Relaxed structures: ZrTi2C3

Films of ZrTi2C3 with (10-10) faces were cut to different thicknesses. Each has the bulk's composition, and bare surfaces. Indices refer to the conventional cell of the ordered crystal (P-3m1). On the cubic axes of the simpler crystal in which Ti and Zr aren't told apart, (10-10) is of the type {211}. The in-plane lattice was held at the bulk's, and all atoms relaxed.

ZrTi2C3 (P-3m1), relaxed in PBE:
{"group": "P-3m1", "cell": {"a": 3.165, "c": 7.711}, "sites": [["C", "1b", 0, 0, 0.5], ["C", "2d", "1/3", "2/3", 0.1815], ["Ti", "2d", "1/3", "2/3", 0.6593], ["Zr", "1a", 0, 0, 0]]}

The (10-10) surface of ZrTi2C3 (P-3m1), 5.5 Å film, relaxed in PBE:
12
Lattice="3.1646 0 0 0 7.7109 0 0 0 17.5677" pbc="T T F"
C 0 1.361 6.681
Ti 0 5.018 6.802
Zr 1.582 0.092 7.332
C 1.582 3.964 7.41
Ti 0 2.562 8.261
C 0 6.334 8.338
C 1.582 1.377 9.229
Ti 1.582 5.149 9.307
C 0 3.747 10.158
Zr 0 7.618 10.236
Ti 1.582 2.693 10.765
C 1.582 6.35 10.887

The (10-10) surface of ZrTi2C3 (P-3m1), 8.2 Å film, relaxed in PBE:
18
Lattice="3.1646 0 0 0 7.7109 0 0 0 20.3083" pbc="T T F"
C 0 1.429 6.681
Ti 0 4.952 6.789
Zr 1.582 0.122 7.336
C 1.582 3.945 7.447
C 0 6.331 8.239
Ti 0 2.572 8.344
C 1.582 1.369 9.221
Ti 1.582 5.094 9.305
Zr 0 0 10.154
C 0 3.855 10.154
Ti 1.582 2.617 11.003
C 1.582 6.342 11.088
Ti 0 5.139 11.964
C 0 1.38 12.069
C 1.582 3.766 12.861
Zr 1.582 7.589 12.972
Ti 0 2.759 13.52
C 0 6.282 13.627

The (10-10) surface of ZrTi2C3 (P-3m1), 11.0 Å film, relaxed in PBE:
24
Lattice="3.1646 0 0 0 7.7109 0 0 0 23.0489" pbc="T T F"
C 0 1.431 6.681
Ti 0 4.935 6.784
Zr 1.582 0.126 7.344
C 1.582 3.936 7.454
C 0 6.319 8.22
Ti 0 2.569 8.368
C 1.582 1.375 9.213
Ti 1.582 5.077 9.305
C 0 3.86 10.182
Zr 0 7.698 10.155
Ti 1.582 2.618 11.057
C 1.582 6.331 11.059
C 0 1.38 11.99
Ti 0 5.093 11.992
Zr 1.582 0.013 12.894
C 1.582 3.851 12.867
Ti 0 2.634 13.744
C 0 6.336 13.836
Ti 1.582 5.142 14.681
C 1.582 1.392 14.829
C 0 3.775 15.595
Zr 0 7.585 15.705
Ti 1.582 2.776 16.265
C 1.582 6.28 16.368
